Relaxed structures from a DFT study of interstitial F in ZnInGaO4 (R3m); ordered model

They can include metastable forms, forms that only their symmetry keeps from distorting, and reference structures, such as a clean host or a free molecule. Many lattices were held, and may come from another functional.

A supercell with the defect (1 F, 9 Ga, 9 In, 36 O and 9 Zn atoms, charge -1), relaxed in r2SCAN:
64
Lattice="-4.9757 -8.6182 0 -9.9514 0 0 3.3171 -3.8303 -8.603" pbc="T T T"
Zn -1.656 -12.403 -8.571
Zn -6.627 -9.565 -8.588
Zn -4.936 -6.722 -8.571
Zn -3.324 -3.833 -8.578
Zn 0.012 -3.829 -8.588
Zn -8.33 -6.724 -8.544
O -8.3 -10.523 -8.052
O -4.958 -10.523 -8.063
O -1.666 -10.46 -8.121
O -3.258 -7.703 -8.121
O -0.067 -7.698 -8.122
O -1.654 -4.797 -8.052
O -6.631 -7.642 -8.041
O -4.99 -4.796 -8.036
O 1.675 -4.793 -8.041
O -8.456 -6.799 -6.199
O -4.817 -6.799 -6.188
O -6.637 -3.646 -6.188
Ga -11.616 -10.46 -6.106
Ga -8.284 -10.534 -6.072
Ga -4.978 -10.536 -6.069
O -9.951 -9.582 -6.089
O -6.629 -9.578 -6.13
O -3.325 -9.581 -6.092
Ga -10.019 -7.7 -6.11
Ga -3.256 -7.704 -6.106
Ga -6.632 -7.617 -6.069
O -1.662 -6.701 -6.089
Ga -8.253 -4.809 -6.069
Ga -5.017 -4.813 -6.071
Ga -1.654 -4.78 -6.072
O -3.315 -3.83 -6.119
O 0.002 -3.826 -6.129
F -6.64 -5.75 -5.435
O -6.638 -7.761 -4.107
O -9.975 -7.675 -4.108
O -3.288 -7.689 -4.108
O -1.645 -4.781 -4.12
O -8.381 -4.742 -4.107
O -4.899 -4.744 -4.116
O -6.644 -1.877 -4.108
O -3.305 -1.907 -4.12
O -0.003 -1.917 -4.106
In -8.3 -6.708 -3.092
In -4.968 -6.712 -3.108
In -6.638 -3.819 -3.107
In -13.267 -9.575 -3.009
In -9.953 -9.568 -3.039
In -6.629 -9.588 -3
In -11.604 -6.708 -3.039
In -9.959 -3.82 -3
In -3.3 -3.821 -3.042
O -6.636 -5.746 -2.074
O -8.297 -8.61 -1.967
O -4.968 -8.602 -1.961
O -9.946 -5.753 -1.967
O -3.31 -5.755 -2.022
O -8.275 -2.874 -1.962
O -4.98 -2.862 -2.021
O -11.604 -8.615 -1.947
O -1.663 -2.876 -1.946
Zn -3.311 -5.756 -0.063
Zn -6.64 -5.748 -0.098
Zn -4.982 -2.86 -0.063

A supercell with the defect (1 F, 25 Ga, 25 In, 100 O and 25 Zn atoms, charge -1), relaxed in r2SCAN:
176
Lattice="-8.2929 -4.7879 8.603 0 9.5758 8.603 -8.2929 4.7879 -8.603" pbc="T T T"
Zn -8.293 4.858 -8.527
O -8.293 5.013 -6.189
Ga -9.916 3.81 -6.074
Ga -6.67 3.81 -6.074
Ga -8.293 6.825 -6.098
O -10.017 3.868 -4.115
O -6.57 3.868 -4.115
O -8.293 6.757 -4.108
In -9.961 1.909 -3.101
In -6.625 1.909 -3.101
In -8.293 4.798 -3.1
In -13.274 1.908 -3.041
In -3.312 1.908 -3.041
In -11.621 4.794 -3.036
In -4.965 4.794 -3.036
In -9.948 7.669 -3.041
In -6.638 7.669 -3.041
In -8.293 10.543 -2.984
O -11.61 2.865 -1.988
O -8.293 2.872 -2.039
O -4.977 2.865 -1.988
O -9.945 5.748 -1.988
O -6.641 5.748 -1.988
O -8.293 8.624 -1.951
Zn -8.293 2.871 -0.063
Zn -13.284 -0.008 0.024
Zn -3.303 -0.008 0.024
Zn -11.61 2.869 -0.021
Zn -4.977 2.869 -0.021
Zn -9.947 5.746 -0.02
Zn -6.639 5.746 -0.02
Zn -8.293 8.635 0.025
Zn -10.01 11.457 0.076
Zn -6.576 11.457 0.075
O -9.944 1.92 0.542
O -6.643 1.92 0.542
O -11.611 4.788 0.549
O -8.293 4.777 0.542
O -4.976 4.788 0.549
O -13.273 1.928 0.553
O -3.314 1.928 0.553
O -9.965 7.657 0.553
O -6.622 7.657 0.553
O -8.293 10.55 0.573
O -10.146 11.379 2.413
O -6.44 11.379 2.413
Ga -11.616 -0.959 2.526
Ga -8.293 -0.952 2.522
Ga -4.97 -0.959 2.526
O -13.265 0.003 2.483
O -9.951 0.004 2.505
O -6.635 0.004 2.505
O -3.322 0.003 2.483
Ga -13.273 1.911 2.526
Ga -9.949 1.916 2.513
Ga -6.637 1.916 2.513
Ga -3.313 1.911 2.526
O -14.903 2.921 2.521
O -11.606 2.871 2.506
O -8.293 2.872 2.509
O -4.981 2.871 2.506
O -1.683 2.921 2.521
Ga -14.922 4.815 2.545
Ga -11.605 4.785 2.523
Ga -8.293 4.783 2.514
Ga -4.981 4.785 2.523
Ga -1.664 4.815 2.545
O -13.261 5.741 2.524
O -9.948 5.742 2.505
O -6.638 5.742 2.505
O -3.325 5.741 2.524
Ga -13.29 7.642 2.545
Ga -3.297 7.642 2.545
Ga -9.95 7.666 2.526
Ga -6.636 7.666 2.526
O -11.64 8.573 2.521
O -8.293 8.613 2.483
O -4.946 8.573 2.521
Ga -11.715 10.472 2.504
Ga -4.871 10.472 2.504
Ga -8.293 10.574 2.529
F -8.293 12.449 3.073
O -11.606 -0.958 4.476
O -8.293 -0.96 4.478
O -4.98 -0.958 4.477
O -13.267 1.919 4.477
O -9.948 1.917 4.472
O -6.638 1.917 4.472
O -3.319 1.919 4.477
O -14.935 4.812 4.505
O -11.613 4.789 4.478
O -8.293 4.783 4.472
O -4.974 4.789 4.478
O -1.652 4.812 4.505
O -13.293 7.655 4.505
O -9.954 7.657 4.477
O -6.632 7.657 4.477
O -3.293 7.655 4.505
O -11.657 10.506 4.494
O -8.293 10.458 4.488
O -4.93 10.506 4.494
In -9.95 0.001 5.538
In -6.636 0.001 5.538
In -11.608 2.873 5.538
In -4.978 2.873 5.538
In -9.951 5.743 5.538
In -6.635 5.743 5.538
In -8.293 -2.876 5.583
In -8.293 2.872 5.551
In -13.272 5.747 5.584
In -3.314 5.747 5.584
In -14.936 8.614 5.619
In -11.619 8.617 5.562
In -8.293 8.605 5.567
In -4.967 8.617 5.562
In -1.651 8.614 5.619
O -9.962 -1.899 6.607
O -6.624 -1.899 6.607
O -11.602 0.962 6.614
O -8.293 0.959 6.611
O -4.984 0.962 6.614
O -13.259 3.813 6.607
O -9.95 3.829 6.611
O -6.636 3.829 6.611
O -3.327 3.813 6.607
O -11.591 6.703 6.607
O -8.293 6.693 6.613
O -4.996 6.703 6.607
O -9.958 9.58 6.615
O -6.628 9.58 6.615
O -14.914 6.696 6.675
O -1.672 6.696 6.675
O -13.274 9.573 6.651
O -3.313 9.573 6.651
Zn -9.973 -1.873 8.577
Zn -6.614 -1.873 8.577
Zn -11.61 0.957 8.586
Zn -8.293 0.968 8.588
Zn -4.976 0.957 8.586
Zn -13.243 3.79 8.577
Zn -9.943 3.826 8.588
Zn -6.643 3.826 8.588
Zn -3.344 3.79 8.577
Zn -11.564 6.7 8.577
Zn -8.293 6.703 8.586
Zn -5.023 6.7 8.577
Zn -9.956 9.578 8.582
Zn -6.631 9.578 8.582
O -8.293 -2.746 9.101
O -13.16 5.681 9.1
O -3.427 5.681 9.1
O -9.953 0.032 9.165
O -6.634 0.032 9.165
O -11.582 2.855 9.165
O -8.293 2.873 9.169
O -5.004 2.855 9.165
O -9.923 5.73 9.165
O -6.663 5.73 9.165
O -14.942 8.61 9.177
O -11.601 8.608 9.156
O -8.293 8.618 9.152
O -4.985 8.608 9.156
O -1.644 8.61 9.176
O -8.293 0.968 11.128
O -9.943 3.826 11.128
O -6.643 3.826 11.128
Ga -9.926 5.737 11.148
Ga -6.66 5.737 11.148
O -11.557 6.7 11.124
O -8.293 6.712 11.127
O -5.029 6.7 11.124
Ga -8.293 2.873 11.157
O -8.293 2.873 13.124
O -9.935 5.727 13.108
O -6.652 5.727 13.108
O -8.293 4.804 15.278

A supercell with the defect (1 F, 9 Ga, 9 In, 36 O and 9 Zn atoms, charge -1), relaxed in HSE06:
64
Lattice="-4.9688 -8.6062 0 -9.9376 0 0 3.3125 -3.825 -8.6122" pbc="T T T"
Zn -1.655 -12.39 -8.577
Zn -6.621 -9.553 -8.598
Zn -8.316 -6.713 -8.556
Zn -4.934 -6.712 -8.577
Zn -3.32 -3.828 -8.583
Zn 0.009 -3.824 -8.598
O -4.953 -10.509 -8.058
O -1.665 -10.45 -8.121
O -3.258 -7.69 -8.121
O -0.063 -7.685 -8.122
O -8.291 -10.508 -8.045
O -6.624 -7.635 -8.032
O -4.983 -4.789 -8.026
O -1.653 -4.793 -8.046
O 1.669 -4.787 -8.032
O -8.452 -6.793 -6.185
O -4.806 -6.795 -6.176
O -6.63 -3.635 -6.176
Ga -8.275 -10.519 -6.069
Ga -4.971 -10.521 -6.066
Ga -11.602 -10.447 -6.103
O -9.944 -9.566 -6.084
O -6.621 -9.569 -6.118
O -3.318 -9.566 -6.088
Ga -10.006 -7.69 -6.108
Ga -3.254 -7.694 -6.102
Ga -6.625 -7.611 -6.065
O -1.661 -6.698 -6.084
Ga -8.247 -4.802 -6.066
Ga -5.01 -4.806 -6.066
Ga -1.653 -4.776 -6.069
O -3.309 -3.824 -6.109
O -0.002 -3.82 -6.118
F -6.632 -5.742 -5.458
O -9.964 -7.665 -4.097
O -6.63 -7.745 -4.104
O -3.285 -7.679 -4.097
O -1.645 -4.779 -4.117
O -8.365 -4.739 -4.104
O -4.898 -4.741 -4.112
O -6.636 -1.875 -4.097
O -3.304 -1.904 -4.117
O -0.002 -1.914 -4.103
In -8.291 -6.7 -3.094
In -4.961 -6.705 -3.107
In -6.63 -3.813 -3.107
In -13.249 -9.563 -3.009
In -9.941 -9.556 -3.038
In -6.621 -9.575 -3.009
In -11.589 -6.701 -3.038
In -9.946 -3.816 -3.009
In -3.297 -3.816 -3.049
O -6.628 -5.739 -2.08
O -8.284 -8.601 -1.974
O -4.964 -8.594 -1.968
O -9.934 -5.743 -1.974
O -3.306 -5.745 -2.029
O -8.268 -2.871 -1.969
O -4.972 -2.86 -2.029
O -1.661 -2.872 -1.959
O -11.59 -8.604 -1.949
Zn -6.632 -5.74 -0.097
Zn -3.311 -5.745 -0.063
Zn -4.976 -2.861 -0.063

A supercell with the defect (1 F, 9 Ga, 9 In, 36 O and 9 Zn atoms, charge -1), relaxed in PBEsol:
64
Lattice="-4.9748 -8.6167 0 -9.9497 0 0 3.3166 -3.8296 -8.5971" pbc="T T T"
Zn -11.606 -12.403 -8.559
Zn -6.629 -9.565 -8.577
Zn -4.938 -6.72 -8.559
Zn -3.325 -3.833 -8.567
Zn 0.009 -3.828 -8.577
Zn -8.328 -6.722 -8.532
O -4.958 -10.521 -8.054
O -1.667 -10.459 -8.113
O -3.26 -7.701 -8.114
O -0.067 -7.697 -8.116
O -8.302 -10.522 -8.042
O -6.631 -7.643 -8.032
O -4.989 -4.794 -8.026
O -1.656 -4.798 -8.042
O 1.672 -4.792 -8.032
O -8.453 -6.797 -6.194
O -4.821 -6.798 -6.183
O -6.638 -3.65 -6.183
Ga -11.615 -10.461 -6.098
Ga -8.283 -10.534 -6.061
Ga -4.978 -10.534 -6.058
O -9.952 -9.58 -6.078
O -6.629 -9.58 -6.122
O -3.325 -9.58 -6.082
Ga -10.017 -7.699 -6.103
Ga -3.258 -7.702 -6.098
Ga -6.632 -7.62 -6.058
O -1.663 -6.702 -6.078
Ga -8.256 -4.807 -6.058
Ga -5.016 -4.811 -6.059
Ga -1.655 -4.78 -6.061
O -3.315 -3.83 -6.11
O -0.001 -3.825 -6.122
F -6.641 -5.75 -5.4
O -6.639 -7.764 -4.096
O -9.972 -7.673 -4.099
O -3.291 -7.687 -4.098
O -1.646 -4.782 -4.109
O -8.383 -4.741 -4.095
O -4.898 -4.743 -4.104
O -6.644 -1.879 -4.098
O -3.306 -1.907 -4.109
O -0.004 -1.918 -4.095
In -8.3 -6.707 -3.082
In -4.969 -6.712 -3.097
In -6.639 -3.819 -3.097
In -13.266 -9.574 -3.001
In -9.953 -9.567 -3.031
In -6.63 -9.588 -2.989
In -11.603 -6.708 -3.03
In -9.96 -3.82 -2.989
In -3.299 -3.82 -3.032
O -6.636 -5.746 -2.065
O -8.297 -8.609 -1.958
O -4.968 -8.602 -1.952
O -9.946 -5.754 -1.958
O -3.311 -5.755 -2.014
O -8.276 -2.874 -1.953
O -4.98 -2.862 -2.014
O -11.604 -8.614 -1.94
O -1.664 -2.876 -1.936
Zn -3.312 -5.755 -0.058
Zn -6.642 -5.748 -0.092
Zn -4.983 -2.861 -0.058
